Crystal record: PdV2S6 (C2/m)

PdV2S6 was derived from PdV2Te6 (C2/m) by replacing Te by S.

r2SCAN+D3(BJ): meta-GGA DFT (VASP), gave the structure

Computing times, on virtual CPUs of a shared Intel Xeon server
Method | k-points | One run
r2SCAN+D3(BJ) (VASP) | 10×10×4 | not given
r2SCAN+D3(BJ) (GPAW) | 10×10×4 | 9.6 min on 8 CPUs
PBEsol+DMFT (w2dynamics) | 12×12×4 | not given
One run is the wall time to compute the 9-atom cell from scratch, at fixed geometry with those k-points, plus any analysis of its bands, orbitals and charges, which differs between methods. DMFT's k-points and times are for primitive cells, which can have fewer atoms, and one run covers its bands and all the iterations of its loop.

The formation energy's elemental references include the S8 molecule. The density of states is a broadened average over interpolated bands, and can be 20% or more from the value at the Fermi level itself.

Property | r2SCAN+D3(BJ)
Formation energy (eV/atom) | −0.775
Volume per atom (Å³) | 17.29
Density of states at E_F (states/eV per atom) | 0.66

It has no band gap in r2SCAN+D3(BJ), and the states at the Fermi level are mainly V d and S p. Dynamical mean-field theory (PBEsol+DMFT in w2dynamics; U = 5.1 eV and J = 0.7 eV on Pd d; U = 4.9 eV and J = 0.64 eV on V d; a static U of 3 eV on S p) describes the paramagnet at 600 K. Such results depend on U and J, and some true Mott insulators stay metals. The paramagnet is a Fermi liquid. It has a mass enhancement of 1.5 and no large unscreened d moment.

The crystal is monoclinic (C2/m). Its primitive cell in fractional coordinates:
a, b, c = 3.279, 6.383, 7.928 Å; α, β, γ = 103.5°, 90°, 104.89°
V 0.6831 0.3662 0.3559
V 0.3169 0.6338 0.6441
Pd 0 0 0
S 0.9602 0.9204 0.6905
S 0.0398 0.0796 0.3095
S 0.6836 0.3671 0.646
S 0.3164 0.6329 0.354
S 0.6435 0.2871 0.0451
S 0.3565 0.7129 0.9549